Relaxed structures: Ge8SSe5Te2

In Ge8SSe5Te2, a fraction x of the Ge atoms was replaced by Sn. Every composition used one cell of 16 atoms with 8 of these sites, and the atoms and the lattice relaxed.

Ge8SSe5Te2 (Pm), relaxed in rev-vdW-DF2 (VASP):
{"group": "Pm", "cell": {"a": 8.815, "b": 3.952, "c": 12.0, "beta": 111.3}, "sites": [["Ge", "1a", 0.0074, 0, 0.1254], ["Ge", "1a", 0.1211, 0, 0.6267], ["Ge", "1a", 0.4786, 0, 0.116], ["Ge", "1a", 0.6258, 0, 0.6205], ["Ge", "1b", 0.3788, 0.5, 0.3599], ["Ge", "1b", 0.4718, 0.5, 0.8759], ["Ge", "1b", 0.9037, 0.5, 0.3761], ["Ge", "1b", 0.992, 0.5, 0.8741], ["S", "1b", 0.3171, 0.5, 0.1448], ["Se", "1a", 0.1777, 0, 0.8559], ["Se", "1a", 0.1801, 0, 0.3532], ["Se", "1b", 0.3256, 0.5, 0.6477], ["Se", "1b", 0.8252, 0.5, 0.1494], ["Se", "1b", 0.8325, 0.5, 0.6469], ["Te", "1a", 0.6765, 0, 0.361], ["Te", "1a", 0.6862, 0, 0.8664]]}

Ge8SSe5Te2 (Pm), relaxed in optB88-vdW (CP2K):
{"group": "Pm", "cell": {"a": 9.133, "b": 3.998, "c": 12.339, "beta": 111.45}, "sites": [["Ge", "1a", 0.0067, 0, 0.1286], ["Ge", "1a", 0.1263, 0, 0.6293], ["Ge", "1a", 0.4768, 0, 0.1202], ["Ge", "1a", 0.6319, 0, 0.6252], ["Ge", "1b", 0.3723, 0.5, 0.3586], ["Ge", "1b", 0.4734, 0.5, 0.8717], ["Ge", "1b", 0.8966, 0.5, 0.3715], ["Ge", "1b", 0.9968, 0.5, 0.871], ["S", "1b", 0.3175, 0.5, 0.147], ["Se", "1a", 0.1775, 0, 0.8542], ["Se", "1a", 0.1792, 0, 0.3515], ["Se", "1b", 0.325, 0.5, 0.6475], ["Se", "1b", 0.8266, 0.5, 0.1495], ["Se", "1b", 0.8326, 0.5, 0.6483], ["Te", "1a", 0.6764, 0, 0.36], ["Te", "1a", 0.6843, 0, 0.8659]]}

SnGe7SSe5Te2 (Pm), relaxed in rev-vdW-DF2 (VASP):
{"group": "Pm", "cell": {"a": 8.75, "b": 3.998, "c": 12.114, "beta": 110.45}, "sites": [["Ge", "1a", 0.1215, 0, 0.6273], ["Ge", "1a", 0.4953, 0, 0.1271], ["Ge", "1a", 0.6236, 0, 0.6213], ["Ge", "1b", 0.3814, 0.5, 0.3632], ["Ge", "1b", 0.4637, 0.5, 0.8721], ["Ge", "1b", 0.9051, 0.5, 0.3718], ["Ge", "1b", 0.9861, 0.5, 0.8667], ["S", "1b", 0.3291, 0.5, 0.1517], ["Se", "1a", 0.1748, 0, 0.8535], ["Se", "1a", 0.1831, 0, 0.3589], ["Se", "1b", 0.3258, 0.5, 0.6473], ["Se", "1b", 0.8088, 0.5, 0.1481], ["Se", "1b", 0.83, 0.5, 0.6448], ["Sn", "1a", 0.0117, 0, 0.1148], ["Te", "1a", 0.6799, 0, 0.3676], ["Te", "1a", 0.6802, 0, 0.8637]]}

SnGe7SSe5Te2 (Pm), relaxed in optB88-vdW (CP2K):
{"group": "Pm", "cell": {"a": 9.088, "b": 4.044, "c": 12.464, "beta": 110.68}, "sites": [["Ge", "1a", 0.1274, 0, 0.6291], ["Ge", "1a", 0.4907, 0, 0.1304], ["Ge", "1a", 0.6304, 0, 0.6255], ["Ge", "1b", 0.3755, 0.5, 0.3625], ["Ge", "1b", 0.4666, 0.5, 0.8685], ["Ge", "1b", 0.8975, 0.5, 0.3685], ["Ge", "1b", 0.9918, 0.5, 0.8633], ["S", "1b", 0.3291, 0.5, 0.1543], ["Se", "1a", 0.1748, 0, 0.8508], ["Se", "1a", 0.1832, 0, 0.3573], ["Se", "1b", 0.3259, 0.5, 0.6475], ["Se", "1b", 0.8101, 0.5, 0.1489], ["Se", "1b", 0.8305, 0.5, 0.646], ["Sn", "1a", 0.0083, 0, 0.1186], ["Te", "1a", 0.6785, 0, 0.8628], ["Te", "1a", 0.6797, 0, 0.3661]]}

Sn4Ge4SSe5Te2 (Pm), relaxed in optB88-vdW (CP2K):
{"group": "Pm", "cell": {"a": 9.564, "b": 4.114, "c": 12.572, "beta": 112.2}, "sites": [["Ge", "1a", 0.0031, 0, 0.1281], ["Ge", "1a", 0.1312, 0, 0.6291], ["Ge", "1a", 0.4616, 0, 0.1165], ["Ge", "1a", 0.6401, 0, 0.6208], ["S", "1b", 0.3162, 0.5, 0.1445], ["Se", "1a", 0.1642, 0, 0.3475], ["Se", "1a", 0.1863, 0, 0.8487], ["Se", "1b", 0.317, 0.5, 0.6455], ["Se", "1b", 0.8285, 0.5, 0.6437], ["Se", "1b", 0.8323, 0.5, 0.1435], ["Sn", "1b", 0.0073, 0.5, 0.8847], ["Sn", "1b", 0.3759, 0.5, 0.3756], ["Sn", "1b", 0.4854, 0.5, 0.8859], ["Sn", "1b", 0.8988, 0.5, 0.3809], ["Te", "1a", 0.6607, 0, 0.3486], ["Te", "1a", 0.6913, 0, 0.8562]]}

Sn6Ge2SSe5Te2 (Pm), relaxed in optB88-vdW (CP2K):
{"group": "Pm", "cell": {"a": 9.446, "b": 4.215, "c": 12.877, "beta": 111.47}, "sites": [["Ge", "1a", 0.133, 0, 0.6356], ["Ge", "1a", 0.4758, 0, 0.1261], ["S", "1b", 0.3256, 0.5, 0.148], ["Se", "1a", 0.169, 0, 0.3519], ["Se", "1a", 0.1863, 0, 0.8491], ["Se", "1b", 0.3186, 0.5, 0.6508], ["Se", "1b", 0.8144, 0.5, 0.1454], ["Se", "1b", 0.8389, 0.5, 0.641], ["Sn", "1a", 0.0006, 0, 0.1197], ["Sn", "1a", 0.6259, 0, 0.6152], ["Sn", "1b", 0.3762, 0.5, 0.3692], ["Sn", "1b", 0.4773, 0.5, 0.8845], ["Sn", "1b", 0.9044, 0.5, 0.3772], ["Sn", "1b", 0.9982, 0.5, 0.8721], ["Te", "1a", 0.6661, 0, 0.3526], ["Te", "1a", 0.6897, 0, 0.8617]]}

Sn8SSe5Te2 (Pm), relaxed in rev-vdW-DF2 (VASP):
{"group": "Pm", "cell": {"a": 8.997, "b": 4.252, "c": 12.624, "beta": 110.74}, "sites": [["S", "1b", 0.3131, 0.5, 0.1466], ["Se", "1a", 0.1713, 0, 0.3551], ["Se", "1a", 0.1855, 0, 0.8554], ["Se", "1b", 0.3333, 0.5, 0.646], ["Se", "1b", 0.8146, 0.5, 0.1459], ["Se", "1b", 0.8367, 0.5, 0.6449], ["Sn", "1a", 0.0079, 0, 0.1201], ["Sn", "1a", 0.1139, 0, 0.6204], ["Sn", "1a", 0.485, 0, 0.115], ["Sn", "1a", 0.6156, 0, 0.6164], ["Sn", "1b", 0.387, 0.5, 0.3687], ["Sn", "1b", 0.4655, 0.5, 0.8796], ["Sn", "1b", 0.916, 0.5, 0.3781], ["Sn", "1b", 0.988, 0.5, 0.8775], ["Te", "1a", 0.6731, 0, 0.3631], ["Te", "1a", 0.6934, 0, 0.8672]]}

Sn8SSe5Te2 (Pm), relaxed in optB88-vdW (CP2K):
{"group": "Pm", "cell": {"a": 9.395, "b": 4.312, "c": 13.057, "beta": 110.87}, "sites": [["S", "1b", 0.3091, 0.5, 0.1484], ["Se", "1a", 0.1668, 0, 0.353], ["Se", "1a", 0.1878, 0, 0.8525], ["Se", "1b", 0.337, 0.5, 0.6474], ["Se", "1b", 0.8137, 0.5, 0.1473], ["Se", "1b", 0.841, 0.5, 0.6467], ["Sn", "1a", 0.0017, 0, 0.1243], ["Sn", "1a", 0.1268, 0, 0.6235], ["Sn", "1a", 0.4759, 0, 0.1188], ["Sn", "1a", 0.6298, 0, 0.622], ["Sn", "1b", 0.3725, 0.5, 0.3657], ["Sn", "1b", 0.4762, 0.5, 0.8758], ["Sn", "1b", 0.8993, 0.5, 0.3736], ["Sn", "1b", 0.9992, 0.5, 0.8733], ["Te", "1a", 0.6673, 0, 0.361], ["Te", "1a", 0.696, 0, 0.8665]]}
